Relaxed structures: YSe

Biaxial strain was applied to YSe in the (001) plane. Positive strain is tensile. The atoms and the rest of the lattice relaxed, so that the only stress is the imposed one.

YSe (Fm-3m), -2% biaxial strain in the (001) plane, relaxed in PBEsol (our DFT code):
{"group": "I4/mmm", "cell": {"a": 3.942, "c": 5.706}, "sites": [["Se", "2a", 0, 0, 0], ["Y", "2b", 0, 0, 0.5]]}

YSe (Fm-3m), -2% biaxial strain in the (001) plane, relaxed in PBE (Quantum ESPRESSO):
{"group": "I4/mmm", "cell": {"a": 3.996, "c": 5.791}, "sites": [["Se", "2a", 0, 0, 0], ["Y", "2b", 0, 0, 0.5]]}

YSe (Fm-3m), -2% biaxial strain in the (001) plane, relaxed in r2SCAN (our DFT code):
{"group": "I4/mmm", "cell": {"a": 3.991, "c": 5.781}, "sites": [["Se", "2a", 0, 0, 0], ["Y", "2b", 0, 0, 0.5]]}

YSe (Fm-3m), -1% biaxial strain in the (001) plane, relaxed in PBEsol (our DFT code):
{"group": "I4/mmm", "cell": {"a": 3.983, "c": 5.697}, "sites": [["Se", "2a", 0, 0, 0], ["Y", "2b", 0, 0, 0.5]]}

YSe (Fm-3m), -1% biaxial strain in the (001) plane, relaxed in PBE (Quantum ESPRESSO):
{"group": "I4/mmm", "cell": {"a": 4.037, "c": 5.779}, "sites": [["Se", "2a", 0, 0, 0], ["Y", "2b", 0, 0, 0.5]]}

YSe (Fm-3m), -1% biaxial strain in the (001) plane, relaxed in r2SCAN (our DFT code):
{"group": "I4/mmm", "cell": {"a": 4.032, "c": 5.77}, "sites": [["Se", "2a", 0, 0, 0], ["Y", "2b", 0, 0, 0.5]]}

YSe (Fm-3m), +1% biaxial strain in the (001) plane, relaxed in PBEsol (our DFT code):
{"group": "I4/mmm", "cell": {"a": 4.063, "c": 5.68}, "sites": [["Se", "2a", 0, 0, 0], ["Y", "2b", 0, 0, 0.5]]}

YSe (Fm-3m), +1% biaxial strain in the (001) plane, relaxed in PBE (Quantum ESPRESSO):
{"group": "I4/mmm", "cell": {"a": 4.119, "c": 5.756}, "sites": [["Se", "2a", 0, 0, 0], ["Y", "2b", 0, 0, 0.5]]}

YSe (Fm-3m), +1% biaxial strain in the (001) plane, relaxed in r2SCAN (our DFT code):
{"group": "I4/mmm", "cell": {"a": 4.113, "c": 5.748}, "sites": [["Se", "2a", 0, 0, 0], ["Y", "2b", 0, 0, 0.5]]}

YSe (Fm-3m), +2% biaxial strain in the (001) plane, relaxed in PBEsol (our DFT code):
{"group": "I4/mmm", "cell": {"a": 4.103, "c": 5.671}, "sites": [["Se", "2a", 0, 0, 0], ["Y", "2b", 0, 0, 0.5]]}

YSe (Fm-3m), +2% biaxial strain in the (001) plane, relaxed in PBE (Quantum ESPRESSO):
{"group": "I4/mmm", "cell": {"a": 4.159, "c": 5.744}, "sites": [["Se", "2a", 0, 0, 0], ["Y", "2b", 0, 0, 0.5]]}

YSe (Fm-3m), +2% biaxial strain in the (001) plane, relaxed in r2SCAN (our DFT code):
{"group": "I4/mmm", "cell": {"a": 4.154, "c": 5.736}, "sites": [["Se", "2a", 0, 0, 0], ["Y", "2b", 0, 0, 0.5]]}

YSe (Fm-3m), +2% biaxial strain in the (001) plane, other dimensions held, relaxed in PBEsol (our DFT code):
{"group": "I4/mmm", "cell": {"a": 4.103, "c": 5.689}, "sites": [["Se", "2a", 0, 0, 0], ["Y", "2b", 0, 0, 0.5]]}

YSe (Fm-3m), +2% biaxial strain in the (001) plane, other dimensions held, relaxed in PBE (Quantum ESPRESSO):
{"group": "I4/mmm", "cell": {"a": 4.159, "c": 5.767}, "sites": [["Se", "2a", 0, 0, 0], ["Y", "2b", 0, 0, 0.5]]}

YSe (Fm-3m), +2% biaxial strain in the (001) plane, other dimensions held, relaxed in r2SCAN (our DFT code):
{"group": "I4/mmm", "cell": {"a": 4.154, "c": 5.759}, "sites": [["Se", "2a", 0, 0, 0], ["Y", "2b", 0, 0, 0.5]]}
